Relaxed structures: Ti3InN

In Ti3InN, every Ti atom was replaced by Zr or Hf. Each began in the structure of Ti3InN, and the atoms and the lattice relaxed within its symmetry.

Ti3InN (Pm-3m), relaxed in rVV10 (Quantum ESPRESSO):
{"group": "Pm-3m", "cell": {"a": 4.215}, "sites": [["In", "1a", 0, 0, 0], ["N", "1b", 0.5, 0.5, 0.5], ["Ti", "3c", 0, 0.5, 0.5]]}

Ti3InN (Pm-3m), relaxed in MS-B86bl (VASP):
{"group": "Pm-3m", "cell": {"a": 4.193}, "sites": [["In", "1a", 0, 0, 0], ["N", "1b", 0.5, 0.5, 0.5], ["Ti", "3c", 0, 0.5, 0.5]]}

Ti3InN (Pm-3m), relaxed in SCAN (GPAW):
{"group": "Pm-3m", "cell": {"a": 4.175}, "sites": [["In", "1a", 0, 0, 0], ["N", "1b", 0.5, 0.5, 0.5], ["Ti", "3c", 0, 0.5, 0.5]]}

Ti3InN (Pm-3m), relaxed in vdW-DF-cx (SIESTA):
{"group": "Pm-3m", "cell": {"a": 4.171}, "sites": [["In", "1a", 0, 0, 0], ["N", "1b", 0.5, 0.5, 0.5], ["Ti", "3c", 0, 0.5, 0.5]]}

Zr3InN (Pm-3m), relaxed in rVV10 (Quantum ESPRESSO):
{"group": "Pm-3m", "cell": {"a": 4.54}, "sites": [["In", "1a", 0, 0, 0], ["N", "1b", 0.5, 0.5, 0.5], ["Zr", "3c", 0, 0.5, 0.5]]}

Zr3InN (Pm-3m), relaxed in MS-B86bl (VASP):
{"group": "Pm-3m", "cell": {"a": 4.508}, "sites": [["In", "1a", 0, 0, 0], ["N", "1b", 0.5, 0.5, 0.5], ["Zr", "3c", 0, 0.5, 0.5]]}

Zr3InN (Pm-3m), relaxed in SCAN (GPAW):
{"group": "Pm-3m", "cell": {"a": 4.494}, "sites": [["In", "1a", 0, 0, 0], ["N", "1b", 0.5, 0.5, 0.5], ["Zr", "3c", 0, 0.5, 0.5]]}

Zr3InN (Pm-3m), relaxed in vdW-DF-cx (SIESTA):
{"group": "Pm-3m", "cell": {"a": 4.489}, "sites": [["In", "1a", 0, 0, 0], ["N", "1b", 0.5, 0.5, 0.5], ["Zr", "3c", 0, 0.5, 0.5]]}

Hf3InN (Pm-3m), unstable to distortion according to a learned potential, relaxed in rVV10 (Quantum ESPRESSO):
{"group": "Pm-3m", "cell": {"a": 4.511}, "sites": [["Hf", "3c", 0, 0.5, 0.5], ["In", "1a", 0, 0, 0], ["N", "1b", 0.5, 0.5, 0.5]]}

Hf3InN (Pm-3m), unstable to distortion according to a learned potential, relaxed in MS-B86bl (VASP):
{"group": "Pm-3m", "cell": {"a": 4.442}, "sites": [["Hf", "3c", 0, 0.5, 0.5], ["In", "1a", 0, 0, 0], ["N", "1b", 0.5, 0.5, 0.5]]}

Hf3InN (Pm-3m), unstable to distortion according to a learned potential, relaxed in SCAN (GPAW):
{"group": "Pm-3m", "cell": {"a": 4.427}, "sites": [["Hf", "3c", 0, 0.5, 0.5], ["In", "1a", 0, 0, 0], ["N", "1b", 0.5, 0.5, 0.5]]}

Hf3InN (Pm-3m), unstable to distortion according to a learned potential, relaxed in vdW-DF-cx (SIESTA):
{"group": "Pm-3m", "cell": {"a": 4.44}, "sites": [["Hf", "3c", 0, 0.5, 0.5], ["In", "1a", 0, 0, 0], ["N", "1b", 0.5, 0.5, 0.5]]}

Hf3InN (Pm-3m), held on the lattice of Ti3InN, relaxed in rVV10 (Quantum ESPRESSO):
{"group": "Pm-3m", "cell": {"a": 4.215}, "sites": [["Hf", "3c", 0, 0.5, 0.5], ["In", "1a", 0, 0, 0], ["N", "1b", 0.5, 0.5, 0.5]]}

Hf3InN (Pm-3m), held on the lattice of Ti3InN, relaxed in MS-B86bl (VASP):
{"group": "Pm-3m", "cell": {"a": 4.193}, "sites": [["Hf", "3c", 0, 0.5, 0.5], ["In", "1a", 0, 0, 0], ["N", "1b", 0.5, 0.5, 0.5]]}

Hf3InN (Pm-3m), held on the lattice of Ti3InN, relaxed in SCAN (GPAW):
{"group": "Pm-3m", "cell": {"a": 4.175}, "sites": [["Hf", "3c", 0, 0.5, 0.5], ["In", "1a", 0, 0, 0], ["N", "1b", 0.5, 0.5, 0.5]]}

Hf3InN (Pm-3m), held on the lattice of Ti3InN, relaxed in vdW-DF-cx (SIESTA):
{"group": "Pm-3m", "cell": {"a": 4.171}, "sites": [["Hf", "3c", 0, 0.5, 0.5], ["In", "1a", 0, 0, 0], ["N", "1b", 0.5, 0.5, 0.5]]}
